Relaxed structures: Mn6Ni16P7

In Mn6Ni16P7, one P atom in 7 (site 1 of 2) was replaced by C, S or Cl. All runs used one cell of 29 atoms, in which the atoms and the lattice relaxed.

Mn6Ni16P7 (Fm-3m), spin-polarized, relaxed in PBEsol (VASP):
{"group": "Fm-3m", "cell": {"a": 10.839}, "sites": [["Mn", "24e", 0, 0, 0.1923], ["Ni", "32f", 0.1169, 0.1169, 0.3831], ["Ni", "32f", 0.1641, 0.1641, 0.1641], ["P", "4b", 0, 0, 0.5], ["P", "24d", 0, 0.25, 0.25]]}

Mn6Ni16P7 (Fm-3m), spin-polarized, relaxed in r2SCAN (VASP):
{"group": "Fm-3m", "cell": {"a": 10.919}, "sites": [["Mn", "24e", 0, 0, 0.19], ["Ni", "32f", 0.1168, 0.1168, 0.3832], ["Ni", "32f", 0.1655, 0.1655, 0.1655], ["P", "4b", 0, 0, 0.5], ["P", "24d", 0, 0.25, 0.25]]}

C substituting for P (site 1 of 2) in Mn6Ni16P7 (Fm-3m), 1 in 7, spin-polarized, relaxed in PBEsol (VASP):
{"group": "Fm-3m", "cell": {"a": 10.738}, "sites": [["C", "4b", 0, 0, 0.5], ["Mn", "24e", 0, 0, 0.1918], ["Ni", "32f", 0.1119, 0.1119, 0.3881], ["Ni", "32f", 0.1651, 0.1651, 0.1651], ["P", "24d", 0, 0.25, 0.25]]}

S substituting for P (site 1 of 2) in Mn6Ni16P7 (Fm-3m), 1 in 7, spin-polarized, relaxed in PBEsol (VASP):
{"group": "Fm-3m", "cell": {"a": 10.836}, "sites": [["Mn", "24e", 0, 0, 0.1913], ["Ni", "32f", 0.1164, 0.1164, 0.3836], ["Ni", "32f", 0.1643, 0.1643, 0.1643], ["P", "24d", 0, 0.25, 0.25], ["S", "4b", 0, 0, 0.5]]}

Cl substituting for P (site 1 of 2) in Mn6Ni16P7 (Fm-3m), 1 in 7, spin-polarized, relaxed in PBEsol (VASP):
{"group": "Fm-3m", "cell": {"a": 10.864}, "sites": [["Cl", "4b", 0, 0, 0.5], ["Mn", "24e", 0, 0, 0.1915], ["Ni", "32f", 0.1184, 0.1184, 0.3816], ["Ni", "32f", 0.1636, 0.1636, 0.1636], ["P", "24d", 0, 0.25, 0.25]]}

Cl substituting for P (site 1 of 2) in Mn6Ni16P7 (Fm-3m), 1 in 7, spin-polarized, relaxed in r2SCAN (VASP):
{"group": "Fm-3m", "cell": {"a": 10.949}, "sites": [["Cl", "4b", 0, 0, 0.5], ["Mn", "24e", 0, 0, 0.1889], ["Ni", "32f", 0.1186, 0.1186, 0.3814], ["Ni", "32f", 0.1651, 0.1651, 0.1651], ["P", "24d", 0, 0.25, 0.25]]}
